CdYO2Br (P21/m)

CdYO2Br was derived from CdBiO2Cl (P21/m) by replacing Cl by Br, then replacing Bi by Y.

Method
We optimised the atoms and lattice with plane-wave PBEsol in our DFT code, keeping the symmetry. We then ran the hybrid HSE06@PBE (GPAW) and r2SCAN (VASP) on the result. For comparison we relaxed it with the machine-learned potential MACE-MPA-0.

Computing times, on virtual CPUs of a shared Intel Xeon (Granite Rapids) server
Method | k-points | One run
PBEsol (our DFT code) | 4×6×4 | 74 s on 1 CPU
r2SCAN (VASP) | 4×6×4 | not given
HSE06@PBE (GPAW) | 2×4×2 | not given
MACE-MPA-0 | n/a | under 1 s on 1 CPU
One run is the wall time to compute the 10-atom cell from scratch, at fixed geometry with those k-points, plus any analysis of its bands, orbitals and charges, which differs between methods.

An atom moved by 0.8 Å as the cell relaxed, so its bonds may not be those that it was built with. The formation energy's elemental references include the Br2 molecule.

Structure
Monoclinic, P21/m (No. 11), with a = 6.392 Å, b = 4.129 Å, c = 7.902 Å, β = 90.8°
O 2e (0.048, 1/4, 0.140), 2e (0.058, 3/4, 0.405)
Br 2e (0.467, 1/4, 0.707)
Cd 2e (0.090, 1/4, 0.865)
Y 2e (0.176, 1/4, 0.394)

Y has 4 O at 2.16 to 2.20 Å; Cd has 1 Br at 2.73 and 4 O at 2.19 to 2.32 Å.

Properties
Property | Method and value
Band gap (eV) | PBEsol gives 2.34, HSE06@PBE gives 3.81, r2SCAN gives 2.83
Formation energy (eV/atom) | PBEsol gives −2.201, MACE-MPA-0 gives −2.262
Volume per atom (Å³) | PBEsol gives 20.85, MACE-MPA-0 gives 21.82
Bulk modulus (GPa) | PBEsol gives 52, MACE-MPA-0 gives 45
Harmonic-mean electron mass (m_e) | PBEsol gives 0.399, r2SCAN gives 0.426
Shear modulus (GPa) | PBEsol gives 17, MACE-MPA-0 gives 16
Debye temperature from elasticity (K) | PBEsol gives 228, MACE-MPA-0 gives 220

In PBEsol the gap is indirect; the valence edge is mainly O p; the conduction edge is mainly Cd s and Y s.

Stability
At 0 K, PBEsol finds no imaginary vibration at the zone centre.